Relaxed structures: Ti2NiAu

In Ti2NiAu, one Ni atom in 8 was replaced by Mn, Cu or Pd. All runs used one cell of 32 atoms, in which the atoms and the lattice relaxed.

Ti2NiAu (P4mm), relaxed in PBEsol:
{"group": "P4mm", "cell": {"a": 3.148, "c": 5.956}, "sites": [["Au", "1b", 0.5, 0.5, 0.2587], ["Ni", "1a", 0, 0, 0.5236], ["Ti", "1a", 0, 0, 0.0043], ["Ti", "1b", 0.5, 0.5, 0.7197]]}

Ti2NiAu (P4mm), relaxed in HSE06:
{"group": "P4mm", "cell": {"a": 3.143, "c": 6.084}, "sites": [["Au", "1b", 0.5, 0.5, 0.2599], ["Ni", "1a", 0, 0, 0.5252], ["Ti", "1a", 0, 0, 0.0027], ["Ti", "1b", 0.5, 0.5, 0.7185]]}

Ti2NiAu (P4mm), relaxed in HSEsol:
{"group": "P4mm", "cell": {"a": 3.116, "c": 6.017}, "sites": [["Au", "1b", 0.5, 0.5, 0.2603], ["Ni", "1a", 0, 0, 0.5245], ["Ti", "1a", 0, 0, 0.0033], ["Ti", "1b", 0.5, 0.5, 0.7182]]}

Mn substituting for Ni in Ti2NiAu (P4mm), 1 in 8, spin-polarized, relaxed in r2SCAN:
{"group": "I4mm", "cell": {"a": 9.012, "c": 12.023}, "sites": [["Au", "8d", 0, 0.2478, 0.129], ["Au", "8d", 0, 0.251, 0.6286], ["Mn", "2a", 0, 0, 0.7567], ["Ni", "2a", 0, 0, 0.2629], ["Ni", "4b", 0, 0.5, 0.2596], ["Ni", "8c", 0.2474, 0.2474, 0.7626], ["Ti", "2a", 0, 0, 0.4984], ["Ti", "2a", 0, 0, 0.9994], ["Ti", "4b", 0, 0.5, 0.0049], ["Ti", "8c", 0.2492, 0.2492, 0.5029], ["Ti", "8d", 0, 0.2503, 0.3593], ["Ti", "8d", 0, 0.2619, 0.8622]]}

Mn substituting for Ni in Ti2NiAu (P4mm), 1 in 8, spin-polarized, relaxed in PBEsol:
{"group": "I4mm", "cell": {"a": 8.94, "c": 11.886}, "sites": [["Au", "8d", 0, 0.2482, 0.1286], ["Au", "8d", 0, 0.2497, 0.629], ["Mn", "2a", 0, 0, 0.7643], ["Ni", "2a", 0, 0, 0.2618], ["Ni", "4b", 0, 0.5, 0.2588], ["Ni", "8c", 0.2487, 0.2487, 0.762], ["Ti", "2a", 0, 0, 0.4992], ["Ti", "2a", 0, 0, 0.9991], ["Ti", "4b", 0, 0.5, 0.0037], ["Ti", "8c", 0.2489, 0.2489, 0.5029], ["Ti", "8d", 0, 0.2503, 0.3597], ["Ti", "8d", 0, 0.2575, 0.8618]]}

Cu substituting for Ni in Ti2NiAu (P4mm), 1 in 8, relaxed in r2SCAN:
{"group": "I4mm", "cell": {"a": 8.972, "c": 12.039}, "sites": [["Au", "8d", 0, 0.2491, 0.1298], ["Au", "8d", 0, 0.2506, 0.6292], ["Cu", "2a", 0, 0, 0.7532], ["Ni", "2a", 0, 0, 0.2633], ["Ni", "4b", 0, 0.5, 0.2619], ["Ni", "8c", 0.2496, 0.2496, 0.7624], ["Ti", "2a", 0, 0, 0.0015], ["Ti", "2a", 0, 0, 0.5014], ["Ti", "4b", 0, 0.5, 0.0036], ["Ti", "8c", 0.2495, 0.2495, 0.0024], ["Ti", "8d", 0, 0.2503, 0.3598], ["Ti", "8d", 0, 0.2545, 0.8602]]}

Cu substituting for Ni in Ti2NiAu (P4mm), 1 in 8, relaxed in PBEsol:
{"group": "I4mm", "cell": {"a": 8.918, "c": 11.915}, "sites": [["Au", "8d", 0, 0.2492, 0.1297], ["Au", "8d", 0, 0.2506, 0.6291], ["Cu", "2a", 0, 0, 0.7533], ["Ni", "2a", 0, 0, 0.2629], ["Ni", "4b", 0, 0.5, 0.2615], ["Ni", "8c", 0.2496, 0.2496, 0.762], ["Ti", "2a", 0, 0, 0.0014], ["Ti", "2a", 0, 0, 0.5013], ["Ti", "4b", 0, 0.5, 0.0034], ["Ti", "8c", 0.2496, 0.2496, 0.0023], ["Ti", "8d", 0, 0.2503, 0.3603], ["Ti", "8d", 0, 0.2542, 0.8607]]}

Pd substituting for Ni in Ti2NiAu (P4mm), 1 in 8, relaxed in r2SCAN:
{"group": "I4mm", "cell": {"a": 8.998, "c": 12.054}, "sites": [["Au", "8d", 0, 0.25, 0.1297], ["Au", "8d", 0, 0.2573, 0.6273], ["Ni", "2a", 0, 0, 0.2619], ["Ni", "4b", 0, 0.5, 0.2633], ["Ni", "8c", 0.2499, 0.2499, 0.7625], ["Pd", "2a", 0, 0, 0.7577], ["Ti", "2a", 0, 0, 0.0041], ["Ti", "2a", 0, 0, 0.504], ["Ti", "4b", 0, 0.5, 0.0017], ["Ti", "8c", 0.2497, 0.2497, 0.0024], ["Ti", "8d", 0, 0.249, 0.3595], ["Ti", "8d", 0, 0.2556, 0.8605]]}

Pd substituting for Ni in Ti2NiAu (P4mm), 1 in 8, relaxed in PBEsol:
{"group": "I4mm", "cell": {"a": 8.947, "c": 11.919}, "sites": [["Au", "8d", 0, 0.2501, 0.1295], ["Au", "8d", 0, 0.257, 0.6272], ["Ni", "2a", 0, 0, 0.2613], ["Ni", "4b", 0, 0.5, 0.2629], ["Ni", "8c", 0.2497, 0.2497, 0.7621], ["Pd", "2a", 0, 0, 0.7577], ["Ti", "2a", 0, 0, 0.0039], ["Ti", "2a", 0, 0, 0.5041], ["Ti", "4b", 0, 0.5, 0.0016], ["Ti", "8c", 0.2498, 0.2498, 0.0024], ["Ti", "8d", 0, 0.2489, 0.36], ["Ti", "8d", 0, 0.2553, 0.8611]]}

Pd substituting for Ni in Ti2NiAu (P4mm), 1 in 8, relaxed in HSE06:
{"group": "I4mm", "cell": {"a": 8.93, "c": 12.184}, "sites": [["Au", "8d", 0, 0.2496, 0.1302], ["Au", "8d", 0, 0.257, 0.6276], ["Ni", "2a", 0, 0, 0.2629], ["Ni", "4b", 0, 0.5, 0.2634], ["Ni", "8c", 0.2498, 0.2498, 0.763], ["Pd", "2a", 0, 0, 0.758], ["Ti", "2a", 0, 0, 0.0026], ["Ti", "2a", 0, 0, 0.503], ["Ti", "4b", 0, 0.5, 0.0012], ["Ti", "8c", 0.2498, 0.2498, 0.0015], ["Ti", "8d", 0, 0.2492, 0.3595], ["Ti", "8d", 0, 0.2561, 0.8605]]}

Pd substituting for Ni in Ti2NiAu (P4mm), 1 in 8, relaxed in HSEsol:
{"group": "I4mm", "cell": {"a": 8.855, "c": 12.044}, "sites": [["Au", "8d", 0, 0.2496, 0.1303], ["Au", "8d", 0, 0.2572, 0.6279], ["Ni", "2a", 0, 0, 0.2624], ["Ni", "4b", 0, 0.5, 0.2631], ["Ni", "8c", 0.2496, 0.2496, 0.7626], ["Pd", "2a", 0, 0, 0.7578], ["Ti", "2a", 0, 0, 0.0028], ["Ti", "2a", 0, 0, 0.5034], ["Ti", "4b", 0, 0.5, 0.0014], ["Ti", "8c", 0.2498, 0.2498, 0.0019], ["Ti", "8d", 0, 0.2491, 0.3594], ["Ti", "8d", 0, 0.2562, 0.8604]]}
